Relaxed structures: Ge2N2O

Biaxial strain was applied to Ge2N2O in the (001) plane. Positive strain is tensile. Indices refer to the conventional cell of the ordered crystal (Cmc21). The atoms and the rest of the lattice relaxed, so that the only stress is the imposed one.

Ge2N2O (Cmc21), relaxed in PBE (GPAW):
{"group": "Cmc2_1", "cell": {"a": 9.459, "b": 5.849, "c": 5.193}, "sites": [["Ge", "8b", 0.1745, 0.1549, 0.7244], ["N", "8b", 0.2063, 0.1294, 0.3739], ["O", "4a", 0, 0.2469, 0.8107]]}

Ge2N2O (Cmc21), +1% biaxial strain in the (001) plane, relaxed in PBE (GPAW):
{"group": "Cmc2_1", "cell": {"a": 9.554, "b": 5.908, "c": 5.182}, "sites": [["Ge", "8b", 0.175, 0.1535, 0.7247], ["N", "8b", 0.2098, 0.128, 0.3744], ["O", "4a", 0, 0.2373, 0.809]]}

Ge2N2O (Cmc21), +2% biaxial strain in the (001) plane, relaxed in PBE (GPAW):
{"group": "Cmc2_1", "cell": {"a": 9.649, "b": 5.966, "c": 5.168}, "sites": [["Ge", "8b", 0.1753, 0.1523, 0.2749], ["N", "8b", 0.2128, 0.1266, 0.625], ["O", "4a", 0, 0.2284, 0.1929]]}

Ge2N2O (Cmc21), +3% biaxial strain in the (001) plane, relaxed in PBE (GPAW):
{"group": "Cmc2_1", "cell": {"a": 9.743, "b": 6.025, "c": 5.153}, "sites": [["Ge", "8b", 0.1755, 0.1513, 0.2744], ["N", "8b", 0.2156, 0.1255, 0.6246], ["O", "4a", 0, 0.2202, 0.1948]]}

Ge2N2O (Cmc21), +3% biaxial strain in the (001) plane, other dimensions held, relaxed in PBE (GPAW):
{"group": "Cmc2_1", "cell": {"a": 9.743, "b": 6.025, "c": 5.193}, "sites": [["Ge", "8b", 0.1761, 0.1506, 0.2746], ["N", "8b", 0.2167, 0.1251, 0.6229], ["O", "4a", 0, 0.2184, 0.1979]]}
